Relaxed structures: LaRhNiAl2

In LaRhNiAl2, one Rh atom in 6 was replaced by Cu or Ir. All runs used one cell of 30 atoms, in which the atoms and the lattice relaxed.

LaRhNiAl2 (Cmme), relaxed in r2SCAN:
{"group": "Cmme", "cell": {"a": 6.068, "b": 6.071, "c": 9.859}, "sites": [["Al", "4b", 0.25, 0, 0.5], ["Al", "4g", 0, 0.25, 0.8765], ["La", "4g", 0, 0.25, 0.2452], ["Ni", "4g", 0, 0.25, 0.6264], ["Rh", "4a", 0.25, 0, 0]]}

LaRhNiAl2 (Cmme), relaxed in PBEsol:
{"group": "Cmme", "cell": {"a": 6.016, "b": 6.019, "c": 9.797}, "sites": [["Al", "4b", 0.25, 0, 0.5], ["Al", "4g", 0, 0.25, 0.8739], ["La", "4g", 0, 0.25, 0.2444], ["Ni", "4g", 0, 0.25, 0.626], ["Rh", "4a", 0.25, 0, 0]]}

LaRhNiAl2 (Cmme), relaxed in r2SCAN+SOC:
{"group": "Cmme", "cell": {"a": 6.067, "b": 6.07, "c": 9.86}, "sites": [["Al", "4b", 0.25, 0, 0.5], ["Al", "4g", 0, 0.25, 0.8765], ["La", "4g", 0, 0.25, 0.2452], ["Ni", "4g", 0, 0.25, 0.6264], ["Rh", "4a", 0.25, 0, 0]]}

LaRhNiAl2 (Cmme), relaxed in HSE06:
{"group": "Cmme", "cell": {"a": 6.072, "b": 6.085, "c": 9.776}, "sites": [["Al", "4b", 0.25, 0, 0.5], ["Al", "4g", 0, 0.25, 0.8771], ["La", "4g", 0, 0.25, 0.2436], ["Ni", "4g", 0, 0.25, 0.6246], ["Rh", "4a", 0.25, 0, 0]]}

Cu substituting for Rh in LaRhNiAl2 (Cmme), 1 in 6, relaxed in r2SCAN:
{"group": "C222", "cell": {"a": 6.069, "b": 18.016, "c": 9.94}, "sites": [["Al", "2c", 0, 0.5, 0.5], ["Al", "2d", 0, 0, 0.5], ["Al", "4h", 0, 0.1682, 0.5], ["Al", "4h", 0, 0.332, 0.5], ["Al", "4k", 0.25, 0.25, 0.8806], ["Al", "8l", 0.2492, 0.4181, 0.1284], ["Cu", "2a", 0, 0, 0], ["La", "4k", 0.25, 0.25, 0.2456], ["La", "8l", 0.2494, 0.4147, 0.7511], ["Ni", "4k", 0.25, 0.25, 0.6306], ["Ni", "8l", 0.2496, 0.416, 0.3749], ["Rh", "2b", 0, 0.5, 0], ["Rh", "4g", 0, 0.1634, 0], ["Rh", "4g", 0, 0.3354, 0]]}

Cu substituting for Rh in LaRhNiAl2 (Cmme), 1 in 6, relaxed in PBEsol:
{"group": "C222", "cell": {"a": 6.019, "b": 17.875, "c": 9.862}, "sites": [["Al", "2c", 0, 0.5, 0.5], ["Al", "2d", 0, 0, 0.5], ["Al", "4h", 0, 0.1683, 0.5], ["Al", "4h", 0, 0.3317, 0.5], ["Al", "4k", 0.25, 0.25, 0.8785], ["Al", "8l", 0.2499, 0.0816, 0.131], ["Cu", "2a", 0, 0, 0], ["La", "4k", 0.25, 0.25, 0.2441], ["La", "8l", 0.2486, 0.4145, 0.7519], ["Ni", "4k", 0.25, 0.25, 0.6308], ["Ni", "8l", 0.2497, 0.4159, 0.3757], ["Rh", "2b", 0, 0.5, 0], ["Rh", "4g", 0, 0.1633, 0], ["Rh", "4g", 0, 0.3357, 0]]}

Cu substituting for Rh in LaRhNiAl2 (Cmme), 1 in 6, relaxed in r2SCAN+SOC:
{"group": "C222", "cell": {"a": 6.069, "b": 18.02, "c": 9.935}, "sites": [["Al", "2c", 0, 0.5, 0.5], ["Al", "2d", 0, 0, 0.5], ["Al", "4h", 0, 0.1682, 0.5], ["Al", "4h", 0, 0.332, 0.5], ["Al", "4k", 0.25, 0.25, 0.8806], ["Al", "8l", 0.2493, 0.4181, 0.1284], ["Cu", "2a", 0, 0, 0], ["La", "4k", 0.25, 0.25, 0.2455], ["La", "8l", 0.2493, 0.4147, 0.7511], ["Ni", "4k", 0.25, 0.25, 0.6305], ["Ni", "8l", 0.2496, 0.416, 0.3749], ["Rh", "2b", 0, 0.5, 0], ["Rh", "4g", 0, 0.1634, 0], ["Rh", "4g", 0, 0.3354, 0]]}

Cu substituting for Rh in LaRhNiAl2 (Cmme), 1 in 6, relaxed in HSE06:
{"group": "C222", "cell": {"a": 6.096, "b": 18.049, "c": 9.836}, "sites": [["Al", "2c", 0, 0.5, 0.5], ["Al", "2d", 0, 0, 0.5], ["Al", "4h", 0, 0.1685, 0.5], ["Al", "4h", 0, 0.3319, 0.5], ["Al", "4k", 0.25, 0.25, 0.8814], ["Al", "8l", 0.2474, 0.4177, 0.1291], ["Cu", "2a", 0, 0, 0], ["La", "4k", 0.25, 0.25, 0.2444], ["La", "8l", 0.2499, 0.4143, 0.7526], ["Ni", "4k", 0.25, 0.25, 0.6288], ["Ni", "8l", 0.2492, 0.4158, 0.3777], ["Rh", "2b", 0, 0.5, 0], ["Rh", "4g", 0, 0.1633, 0], ["Rh", "4g", 0, 0.3352, 0]]}

Ir substituting for Rh in LaRhNiAl2 (Cmme), 1 in 6, relaxed in r2SCAN:
{"group": "C222", "cell": {"a": 6.072, "b": 18.205, "c": 9.862}, "sites": [["Al", "2c", 0, 0.5, 0.5], ["Al", "2d", 0, 0, 0.5], ["Al", "4h", 0, 0.1667, 0.5], ["Al", "4h", 0, 0.3332, 0.5], ["Al", "4k", 0.25, 0.25, 0.8765], ["Al", "8l", 0.2495, 0.4166, 0.1239], ["Ir", "2a", 0, 0, 0], ["La", "4k", 0.25, 0.25, 0.245], ["La", "8l", 0.2492, 0.0831, 0.7551], ["Ni", "4k", 0.25, 0.25, 0.6263], ["Ni", "8l", 0.2496, 0.4165, 0.3742], ["Rh", "2b", 0, 0.5, 0], ["Rh", "4g", 0, 0.1667, 0], ["Rh", "4g", 0, 0.3331, 0]]}

Ir substituting for Rh in LaRhNiAl2 (Cmme), 1 in 6, relaxed in PBEsol:
{"group": "C222", "cell": {"a": 6.021, "b": 18.053, "c": 9.797}, "sites": [["Al", "2c", 0, 0.5, 0.5], ["Al", "2d", 0, 0, 0.5], ["Al", "4h", 0, 0.1667, 0.5], ["Al", "4h", 0, 0.3333, 0.5], ["Al", "4k", 0.25, 0.25, 0.8738], ["Al", "8l", 0.249, 0.4164, 0.1267], ["Ir", "2a", 0, 0, 0], ["La", "4k", 0.25, 0.25, 0.2443], ["La", "8l", 0.2488, 0.083, 0.756], ["Ni", "4k", 0.25, 0.25, 0.6259], ["Ni", "8l", 0.2497, 0.4165, 0.3745], ["Rh", "2b", 0, 0.5, 0], ["Rh", "4g", 0, 0.1667, 0], ["Rh", "4g", 0, 0.3331, 0]]}

Ir substituting for Rh in LaRhNiAl2 (Cmme), 1 in 6, relaxed in r2SCAN+SOC:
{"group": "C222", "cell": {"a": 6.07, "b": 18.199, "c": 9.866}, "sites": [["Al", "2c", 0, 0.5, 0.5], ["Al", "2d", 0, 0, 0.5], ["Al", "4h", 0, 0.1668, 0.5], ["Al", "4h", 0, 0.3331, 0.5], ["Al", "4k", 0.25, 0.25, 0.8766], ["Al", "8l", 0.2495, 0.4166, 0.1242], ["Ir", "2a", 0, 0, 0], ["La", "4k", 0.25, 0.25, 0.245], ["La", "8l", 0.2491, 0.0831, 0.755], ["Ni", "4k", 0.25, 0.25, 0.6265], ["Ni", "8l", 0.2495, 0.4165, 0.3743], ["Rh", "2b", 0, 0.5, 0], ["Rh", "4g", 0, 0.1667, 0], ["Rh", "4g", 0, 0.3332, 0]]}

Ir substituting for Rh in LaRhNiAl2 (Cmme), 1 in 6, relaxed in HSE06:
{"group": "C222", "cell": {"a": 6.083, "b": 18.216, "c": 9.783}, "sites": [["Al", "2c", 0, 0.5, 0.5], ["Al", "2d", 0, 0, 0.5], ["Al", "4h", 0, 0.1669, 0.5], ["Al", "4h", 0, 0.333, 0.5], ["Al", "4k", 0.25, 0.25, 0.8774], ["Al", "8l", 0.2493, 0.4166, 0.1238], ["Ir", "2a", 0, 0, 0], ["La", "4k", 0.25, 0.25, 0.2433], ["La", "8l", 0.2489, 0.0831, 0.7566], ["Ni", "4k", 0.25, 0.25, 0.6248], ["Ni", "8l", 0.2494, 0.4164, 0.3763], ["Rh", "2b", 0, 0.5, 0], ["Rh", "4g", 0, 0.1666, 0], ["Rh", "4g", 0, 0.3332, 0]]}
